Relaxed structures: Pd2PtAu

In Pd2PtAu, every Au atom was replaced by Cu or Ag. Each began in the structure of Pd2PtAu, and the atoms and the lattice relaxed within its symmetry.

Pd2PtAu (P4/mmm), relaxed in r2SCAN (our DFT code):
{"group": "P4/mmm", "cell": {"a": 2.794, "c": 8.007}, "sites": [["Au", "1b", 0, 0, 0.5], ["Pd", "2h", 0.5, 0.5, 0.2435], ["Pt", "1a", 0, 0, 0]]}

Pd2PtAu (P4/mmm), relaxed in N12 (VASP):
{"group": "P4/mmm", "cell": {"a": 2.787, "c": 7.965}, "sites": [["Au", "1b", 0, 0, 0.5], ["Pd", "2h", 0.5, 0.5, 0.2436], ["Pt", "1a", 0, 0, 0]]}

Pd2PtAu (P4/mmm), relaxed in PBEsol+SOC (our DFT code):
{"group": "P4/mmm", "cell": {"a": 2.787, "c": 7.834}, "sites": [["Au", "1b", 0, 0, 0.5], ["Pd", "2h", 0.5, 0.5, 0.2438], ["Pt", "1a", 0, 0, 0]]}

Pd2PtAu (P4/mmm), relaxed in r2SCAN+rVV10 (VASP):
{"group": "P4/mmm", "cell": {"a": 2.789, "c": 7.974}, "sites": [["Au", "1b", 0, 0, 0.5], ["Pd", "2h", 0.5, 0.5, 0.2437], ["Pt", "1a", 0, 0, 0]]}

Pd2PtCu (P4/mmm), relaxed in r2SCAN (our DFT code):
{"group": "P4/mmm", "cell": {"a": 2.736, "c": 7.576}, "sites": [["Cu", "1b", 0, 0, 0.5], ["Pd", "2h", 0.5, 0.5, 0.2675], ["Pt", "1a", 0, 0, 0]]}

Pd2PtCu (P4/mmm), relaxed in PBEsol (VASP):
{"group": "P4/mmm", "cell": {"a": 2.726, "c": 7.472}, "sites": [["Cu", "1b", 0, 0, 0.5], ["Pd", "2h", 0.5, 0.5, 0.2658], ["Pt", "1a", 0, 0, 0]]}

Pd2PtCu (P4/mmm), relaxed in N12 (VASP):
{"group": "P4/mmm", "cell": {"a": 2.733, "c": 7.556}, "sites": [["Cu", "1b", 0, 0, 0.5], ["Pd", "2h", 0.5, 0.5, 0.266], ["Pt", "1a", 0, 0, 0]]}

Pd2PtCu (P4/mmm), relaxed in PBEsol+SOC (our DFT code):
{"group": "P4/mmm", "cell": {"a": 2.734, "c": 7.431}, "sites": [["Cu", "1b", 0, 0, 0.5], ["Pd", "2h", 0.5, 0.5, 0.266], ["Pt", "1a", 0, 0, 0]]}

Pd2PtCu (P4/mmm), relaxed in r2SCAN+rVV10 (VASP):
{"group": "P4/mmm", "cell": {"a": 2.73, "c": 7.56}, "sites": [["Cu", "1b", 0, 0, 0.5], ["Pd", "2h", 0.5, 0.5, 0.2675], ["Pt", "1a", 0, 0, 0]]}

Pd2PtCu (P4/mmm), relaxed in HSE06 (our DFT code):
{"group": "P4/mmm", "cell": {"a": 2.723, "c": 7.713}, "sites": [["Cu", "1b", 0, 0, 0.5], ["Pd", "2h", 0.5, 0.5, 0.2655], ["Pt", "1a", 0, 0, 0]]}

Pd2PtAg (P4/mmm), relaxed in r2SCAN (our DFT code):
{"group": "P4/mmm", "cell": {"a": 2.764, "c": 8.129}, "sites": [["Ag", "1b", 0, 0, 0.5], ["Pd", "2h", 0.5, 0.5, 0.2443], ["Pt", "1a", 0, 0, 0]]}

Pd2PtAg (P4/mmm), relaxed in PBEsol (VASP):
{"group": "P4/mmm", "cell": {"a": 2.746, "c": 8.022}, "sites": [["Ag", "1b", 0, 0, 0.5], ["Pd", "2h", 0.5, 0.5, 0.2443], ["Pt", "1a", 0, 0, 0]]}

Pd2PtAg (P4/mmm), relaxed in N12 (VASP):
{"group": "P4/mmm", "cell": {"a": 2.761, "c": 8.069}, "sites": [["Ag", "1b", 0, 0, 0.5], ["Pd", "2h", 0.5, 0.5, 0.2444], ["Pt", "1a", 0, 0, 0]]}

Pd2PtAg (P4/mmm), relaxed in PBEsol+SOC (our DFT code):
{"group": "P4/mmm", "cell": {"a": 2.755, "c": 7.98}, "sites": [["Ag", "1b", 0, 0, 0.5], ["Pd", "2h", 0.5, 0.5, 0.244], ["Pt", "1a", 0, 0, 0]]}

Pd2PtAg (P4/mmm), relaxed in r2SCAN+rVV10 (VASP):
{"group": "P4/mmm", "cell": {"a": 2.757, "c": 8.102}, "sites": [["Ag", "1b", 0, 0, 0.5], ["Pd", "2h", 0.5, 0.5, 0.2448], ["Pt", "1a", 0, 0, 0]]}

Pd2PtAg (P4/mmm), relaxed in HSE06 (our DFT code):
{"group": "P4/mmm", "cell": {"a": 2.753, "c": 8.226}, "sites": [["Ag", "1b", 0, 0, 0.5], ["Pd", "2h", 0.5, 0.5, 0.2446], ["Pt", "1a", 0, 0, 0]]}

Pd2PtAg (P4/mmm), relaxed in LDA (SIESTA):
{"group": "P4/mmm", "cell": {"a": 2.723, "c": 7.947}, "sites": [["Ag", "1b", 0, 0, 0.5], ["Pd", "2h", 0.5, 0.5, 0.2442], ["Pt", "1a", 0, 0, 0]]}

Pd2PtCu (P4/mmm), held on the lattice of Pd2PtAu, relaxed in r2SCAN (our DFT code):
{"group": "P4/mmm", "cell": {"a": 2.794, "c": 8.007}, "sites": [["Cu", "1b", 0, 0, 0.5], ["Pd", "2h", 0.5, 0.5, 0.2643], ["Pt", "1a", 0, 0, 0]]}

Pd2PtCu (P4/mmm), held on the lattice of Pd2PtAu, relaxed in PBEsol (VASP):
{"group": "P4/mmm", "cell": {"a": 2.782, "c": 7.866}, "sites": [["Cu", "1b", 0, 0, 0.5], ["Pd", "2h", 0.5, 0.5, 0.262], ["Pt", "1a", 0, 0, 0]]}

Pd2PtCu (P4/mmm), held on the lattice of Pd2PtAu, relaxed in N12 (VASP):
{"group": "P4/mmm", "cell": {"a": 2.787, "c": 7.965}, "sites": [["Cu", "1b", 0, 0, 0.5], ["Pd", "2h", 0.5, 0.5, 0.2617], ["Pt", "1a", 0, 0, 0]]}

Pd2PtCu (P4/mmm), held on the lattice of Pd2PtAu, relaxed in PBEsol+SOC (our DFT code):
{"group": "P4/mmm", "cell": {"a": 2.787, "c": 7.834}, "sites": [["Cu", "1b", 0, 0, 0.5], ["Pd", "2h", 0.5, 0.5, 0.262], ["Pt", "1a", 0, 0, 0]]}

Pd2PtCu (P4/mmm), held on the lattice of Pd2PtAu, relaxed in r2SCAN+rVV10 (VASP):
{"group": "P4/mmm", "cell": {"a": 2.789, "c": 7.973}, "sites": [["Cu", "1b", 0, 0, 0.5], ["Pd", "2h", 0.5, 0.5, 0.2643], ["Pt", "1a", 0, 0, 0]]}

Pd2PtCu (P4/mmm), held on the lattice of Pd2PtAu, relaxed in HSE06 (our DFT code):
{"group": "P4/mmm", "cell": {"a": 2.834, "c": 7.751}, "sites": [["Cu", "1b", 0, 0, 0.5], ["Pd", "2h", 0.5, 0.5, 0.2638], ["Pt", "1a", 0, 0, 0]]}
